Relaxed structures: GeSi5N8

One point defect at a time was put into GeSi5N8: N vacancy (next to 1 Ge and 2 Si); Ge-on-Si antisite (site 1 of 2). The perfect cell has 28 atoms. Its lattice was held, and the atoms relaxed.

A neutral Ge-on-Si antisite (site 1 of 2) in GeSi5N8 (I-4), 28-atom cell, relaxed in PBEsol (VASP):
28
Lattice="6.5002 0 0 0 6.5002 0 0 0 6.5465" pbc="T T T"
Si 6.486 0.009 0.03
N 5.003 3.024 0.573
N 1.48 3.459 0.568
Si 4.035 1.626 0.831
Si 2.446 4.875 0.83
N 5.052 0.221 1.014
N 1.432 6.3 1.014
Ge 6.488 3.242 1.606
N 3.054 1.826 2.259
N 3.439 4.684 2.27
Si 1.637 0.815 2.435
Si 4.851 5.718 2.432
N 6.244 4.73 2.62
N 0.219 1.778 2.683
Si 3.275 3.241 3.267
N 4.757 0.213 3.852
N 1.816 6.354 3.851
Si 5.732 1.624 4.102
Ge 0.785 4.875 4.109
N 4.705 3.043 4.278
N 1.866 3.388 4.284
Ge 3.281 0.008 4.915
N 0.21 1.424 5.551
N 6.238 5.075 5.615
Si 1.639 2.434 5.722
Si 4.846 4.03 5.727
N 3.045 1.471 5.976
N 3.443 5.016 5.964
